Orthorhombic MgCo3O4 from first principles

MgCo3O4 was modelled from MgZn3O4 (Amm2; itself made from ZnO by substitution) by replacing Zn by Co.

Structure relaxed by PBEsol in the program VASP. Relaxed separately: the machine-learned potential MACE-MPA-0.

Computing times, on virtual CPUs of a shared server
Method | k-points | One run
PBEsol (VASP) | 12×7×7 | 2.8 min on 4 CPUs
MACE-MPA-0 | n/a | under 1 s on 1 CPU
One run is the wall time to compute the 8-atom cell from scratch, at fixed geometry with those k-points, plus any analysis of its bands, orbitals and charges, which differs between methods.

PBEsol often misses the gap of magnetic compounds like this one. Bulk MgCo3O4 was computed with parallel spins. At its relaxed geometry under PBEsol, one antiparallel start ends about 50 meV per magnetic atom lower, so the moment, gap and stability given are not the ground state's.

The crystal is orthorhombic (Amm2). Its primitive cell in fractional coordinates:
a, b, c = 3.188, 5.448, 5.448 Å; α, β, γ = 89.96°, 90°, 90°
O 0.5 0.8193 0.1781
O 0.5 0.1781 0.8193
O 0 0.3208 0.3208
O 0 0.6753 0.6753
Mg 0.5 0.8159 0.8159
Co 0.5 0.1864 0.1864
Co 0 0.6857 0.3185
Co 0 0.3185 0.6857

Mg has 4 O at 1.93 to 1.97 Å; Co has 4 O at 1.90 to 2.00 Å.

Property | PBEsol | MACE-MPA-0
Formation energy (eV/atom) | −1.106 | n/a
Spin moment per atom (μB) | 1.11 | n/a
Volume per atom (Å³) | 11.83 | 12.80
Bulk modulus (GPa) | n/a | 117

It has no band gap in PBEsol.

At 0 K, MACE-MPA-0 finds no imaginary vibration in a supercell of 16 atoms.